Relaxed structures: GaAl6BP8

One point defect at a time was put into GaAl6BP8: P vacancy (next to 1 B); P vacancy (next to 3 Al and 1 Ga); Al vacancy (site 2 of 3). The perfect cell has 32 atoms. Its lattice was held, and the atoms relaxed.

A neutral P vacancy (next to 1 B) in GaAl6BP8 (P-42m), 32-atom cell, spin-polarized, relaxed in PBE (VASP):
31
Lattice="-5.3891 5.3891 0 -5.3891 -5.3891 0 0 5.3891 10.777" pbc="T T T"
Ga -5.395 -0.006 0.038
Al -8.168 2.61 0.131
P -1.431 1.309 1.36
P -4.081 3.958 1.36
P -4.163 -1.438 1.527
P -6.827 1.227 1.527
Al -2.732 -0.049 2.807
Al -5.439 2.657 2.807
Al -5.648 -2.746 2.925
Al -8.135 -0.258 2.925
P -9.58 1.198 4.203
P -4.155 1.234 4.213
P -6.57 4.208 4.21
Al -2.516 2.873 4.973
Al -8.063 2.716 5.358
B -5.353 5.425 5.388
B -5.043 0.346 5.685
P -4.084 4.192 6.439
P -6.586 6.694 6.439
P -6.549 1.232 6.584
P -9.547 4.23 6.584
Al -5.302 2.758 7.94
Al -8.02 5.476 7.94
Al -2.675 5.354 7.964
Al -5.424 8.103 7.964
P -6.724 4.054 9.338
P -4.039 6.739 9.333
P -4.035 1.354 9.372
P -1.449 3.94 9.423
Al -8.091 2.688 10.717
Ga -0.04 5.35 10.739

A neutral P vacancy (next to 3 Al and 1 Ga) in GaAl6BP8 (P-42m), 32-atom cell, spin-polarized, relaxed in PBE (VASP):
31
Lattice="-5.3891 5.3891 0 -5.3891 -5.3891 0 0 5.3891 10.777" pbc="T T T"
Ga -5.305 5.305 0.063
Al -2.89 2.89 0.252
P -4.017 -1.372 1.4
P -6.751 1.362 1.392
P -1.41 1.41 1.382
Al -8.081 -0.133 2.746
Al -5.256 2.692 2.746
Al -5.399 -2.714 2.787
Al -2.675 0.01 2.787
P -9.569 1.125 4.133
P -6.514 4.179 4.133
P -6.58 -1.224 4.227
P -4.166 1.19 4.227
Al -8.039 2.65 5.296
B -5.386 -0.003 5.393
Al -2.703 2.703 5.428
B -5.372 5.372 5.361
P -9.548 4.159 6.51
P -6.57 6.57 6.539
P -6.59 1.201 6.562
P -4.218 4.218 6.606
Al -5.447 2.711 8.019
Al -8.084 5.393 7.955
Al -2.711 5.447 8.019
Al -5.393 8.084 7.955
P -4.03 1.372 9.348
P -1.372 4.03 9.348
P -6.859 4.024 9.457
P -4.024 6.859 9.457
Al -2.696 2.696 10.743
Ga -5.39 5.39 10.752

A neutral Al vacancy (site 2 of 3) in GaAl6BP8 (P-42m), 32-atom cell, spin-polarized, relaxed in PBE (VASP):
{"group": "I-4m2", "cell": {"a": 7.621, "c": 21.554}, "sites": [["Al", "2d", 0, 0.5, 0.75], ["Al", "4f", 0, 0.5, 0.5012], ["Al", "16j", 0.2442, 0.2528, 0.3783], ["B", "2a", 0, 0, 0], ["B", "2b", 0, 0, 0.5], ["Ga", "4e", 0, 0, 0.25], ["P", "8i", 0, 0.2198, 0.5554], ["P", "8i", 0, 0.2233, 0.0541], ["P", "8i", 0, 0.254, 0.8158], ["P", "8i", 0, 0.2686, 0.3106]]}
